Relaxed structures: WRh3

In WRh3, one W atom in 6 was replaced by Ca, Sc or Au. All runs used one cell of 24 atoms, in which the atoms and the lattice relaxed.

Ca substituting for W in WRh3 (P63/mmc), 1 in 6, relaxed in r2SCAN:
{"group": "R32", "cell": {"a": 9.492, "c": 13.17}, "sites": [["Ca", "3b", 0, 0, 0.5], ["Rh", "9d", 0, 0.1657, 0], ["Rh", "9e", 0, 0.4991, 0.5], ["Rh", "18f", 0.0012, 0.1718, 0.6708], ["Rh", "18f", 0.0077, 0.5042, 0.8324], ["W", "6c", 0, 0, 0.1691], ["W", "9d", 0, 0.6643, 0]]}

Ca substituting for W in WRh3 (P63/mmc), 1 in 6, relaxed in PBEsol:
{"group": "R32", "cell": {"a": 9.443, "c": 13.114}, "sites": [["Ca", "3b", 0, 0, 0.5], ["Rh", "9d", 0, 0.166, 0], ["Rh", "9e", 0, 0.499, 0.5], ["Rh", "18f", 0.0011, 0.1717, 0.6705], ["Rh", "18f", 0.0072, 0.5036, 0.8324], ["W", "6c", 0, 0, 0.169], ["W", "9d", 0, 0.6644, 0]]}

Sc substituting for W in WRh3 (P63/mmc), 1 in 6, relaxed in r2SCAN:
{"group": "R32", "cell": {"a": 9.473, "c": 13.097}, "sites": [["Rh", "9d", 0, 0.4994, 0], ["Rh", "9e", 0, 0.1661, 0.5], ["Rh", "18f", 0.0006, 0.1699, 0.1689], ["Rh", "18f", 0.0043, 0.5025, 0.3328], ["Sc", "3a", 0, 0, 0], ["W", "6c", 0, 0, 0.3312], ["W", "9e", 0, 0.6651, 0.5]]}

Sc substituting for W in WRh3 (P63/mmc), 1 in 6, relaxed in PBEsol:
{"group": "R32", "cell": {"a": 9.426, "c": 13.047}, "sites": [["Rh", "9d", 0, 0.4993, 0], ["Rh", "9e", 0, 0.1664, 0.5], ["Rh", "18f", 0.0006, 0.1698, 0.1688], ["Rh", "18f", 0.004, 0.502, 0.3328], ["Sc", "3a", 0, 0, 0], ["W", "6c", 0, 0, 0.3313], ["W", "9e", 0, 0.6651, 0.5]]}

Au substituting for W in WRh3 (P63/mmc), 1 in 6, relaxed in r2SCAN:
{"group": "R32", "cell": {"a": 9.474, "c": 13.106}, "sites": [["Au", "3a", 0, 0, 0], ["Rh", "9d", 0, 0.4985, 0], ["Rh", "9e", 0, 0.1663, 0.5], ["Rh", "18f", 0.0019, 0.1687, 0.1698], ["Rh", "18f", 0.0059, 0.5035, 0.3335], ["W", "6c", 0, 0, 0.332], ["W", "9e", 0, 0.6672, 0.5]]}

Au substituting for W in WRh3 (P63/mmc), 1 in 6, relaxed in PBEsol:
{"group": "R32", "cell": {"a": 9.428, "c": 13.051}, "sites": [["Au", "3a", 0, 0, 0], ["Rh", "9d", 0, 0.4986, 0], ["Rh", "9e", 0, 0.1667, 0.5], ["Rh", "18f", 0.0015, 0.1687, 0.1696], ["Rh", "18f", 0.0053, 0.5029, 0.3334], ["W", "6c", 0, 0, 0.3322], ["W", "9e", 0, 0.667, 0.5]]}
